Tetragonal PdCo2Ge2 from first principles

The starting structure is a calculated one from the Alexandria database (agm002969649).

How was it computed?
The geometry is from r2SCAN (VASP, 500 eV cutoff) under symmetry constraints. Values from PBEsol (GPAW) and the machine-learned potential MACE-MPA-0 follow a separate relaxation.

Computing times, on virtual CPUs of a shared Intel Xeon server
Method | k-points | One run
r2SCAN (VASP) | 5×5×12 | not given
r2SCAN (GPAW) | 5×5×12 | 2 min on 8 CPUs
PBEsol (GPAW) | 5×5×12 | 2.3 min on 2 CPUs
rSCAN (VASP) | 5×5×12 | not given
MACE-MPA-0 | n/a | under 1 s on 1 CPU
PBEsol+DMFT (w2dynamics) | 12×6×6 | not given
One run is the wall time to compute the 10-atom cell from scratch, at fixed geometry with those k-points, plus any analysis of its bands, orbitals and charges, which differs between methods. DMFT's k-points and times are for primitive cells, which can have fewer atoms, and one run covers its bands and all the iterations of its loop.

The properties listed below are for a state with no moment on Co. The density of states is a broadened average over interpolated bands, and can be 20% or more from the value at the Fermi level itself.

Where are the atoms?
The crystal is tetragonal (P4/mbm). Its primitive cell in JSON:
{"lattice_angstrom": [[6.8238, 0.0, 0.0], [0.0, 6.8238, 0.0], [0.0, 0.0, 2.7204]], "species": ["Co", "Co", "Co", "Co", "Ge", "Ge", "Ge", "Ge", "Pd", "Pd"], "fractional": [[0.1386, 0.6386, 0.0], [0.8614, 0.3614, 0.0], [0.3614, 0.1386, 0.0], [0.6386, 0.8614, 0.0], [0.3441, 0.8441, 0.5], [0.6559, 0.1559, 0.5], [0.1559, 0.3441, 0.5], [0.8441, 0.6559, 0.5], [0.0, 0.0, 0.5], [0.5, 0.5, 0.5]]}

What is known of its stability?
At 0 K, MACE-MPA-0 finds no imaginary vibration in a supercell of 40 atoms.

What does the calculation predict?
Method | Formation energy (eV/atom) | Volume per atom (Å³) | Bulk modulus (GPa) | Density of states at E_F (states/eV per atom)
r2SCAN | −0.106 | 12.67 | n/a | 0.55
PBEsol | −0.284 | 12.59 | n/a | 0.58
MACE-MPA-0 | −0.211 | 12.79 | 155 | n/a

It has no band gap in r2SCAN, and the states at the Fermi level are mainly Co d. Dynamical mean-field theory (PBEsol+DMFT in w2dynamics; U = 7.3 eV and J = 0.88 eV on Co d) describes the paramagnet at 600 K. Such results depend on U and J. The paramagnet is a Fermi liquid. It has a mass enhancement of 1.4 and no large unscreened d moment.